Crystal record: TaNb3P2N2 (Cm)

TaNb3P2N2 was derived from TaNb3P4 (Cm; itself made from NbP by substitution) by replacing 50% of the P by N in an ordered pattern.

We optimised the atoms and lattice with plane-wave r2SCAN in our DFT code, keeping the symmetry. For comparison we relaxed it with PBEsol (our DFT code) and the machine-learned potential PET-OMAD-S.

Computing times, on virtual CPUs of a shared AMD EPYC server
Method | k-points | One run
r2SCAN (our DFT code) | 10×10×6 | 2.2 min on 1 CPU
PBEsol (our DFT code) | 10×10×6 | 94 s on 1 CPU
MS0 (VASP) | 10×10×6 | not given
r2SCAN+rVV10 (our DFT code) | 10×10×6 | 71 s on 1 CPU
HSE06 (our DFT code) | 10×10×6 | 72 s on 8 CPUs
PET-OMAD-S | n/a | under 1 s on 1 CPU
One run is the wall time to compute the 8-atom cell from scratch, at fixed geometry with those k-points, plus any analysis of its bands, orbitals and charges, which differs between methods.

The formation energy's elemental references include orthorhombic P.

Property | Method and value
Formation energy (eV/atom) | r2SCAN gives −0.937, PBEsol gives −0.944, PET-OMAD-S gives −0.962
Volume per atom (Å³) | r2SCAN gives 13.46, PBEsol gives 13.18, PET-OMAD-S gives 13.28
Bulk modulus (GPa) | PET-OMAD-S gives 216

It has no band gap in r2SCAN. It has none in HSE06 either.

At 0 K, r2SCAN finds no imaginary vibration at the zone centre. Its r2SCAN energy of mixing from TaNb3P4 and TaNb3N4 in the Cm structure is +259 meV/atom.

data_TaNb3P2N2
_symmetry_space_group_name_H-M 'Cm'
_symmetry_Int_Tables_number 8
_cell_length_a 11.422
_cell_length_b 3.063
_cell_length_c 6.362
_cell_angle_alpha 90
_cell_angle_beta 104.7
_cell_angle_gamma 90
loop_
_atom_site_label
_atom_site_fract_x
_atom_site_fract_y
_atom_site_fract_z
N1 0.9185 0 0.9498
P1 0.6746 0 0.0871
P2 0.9125 0 0.4561
N2 0.671 0 0.6031
Nb1 0.5057 0 0.7605
Nb2 0.2596 0 0.8566
Nb3 0.4908 0 0.2206
Ta1 0.2367 0 0.4009

Ta has 2 N at 2.25 and 4 P at 2.47 to 2.48 Å.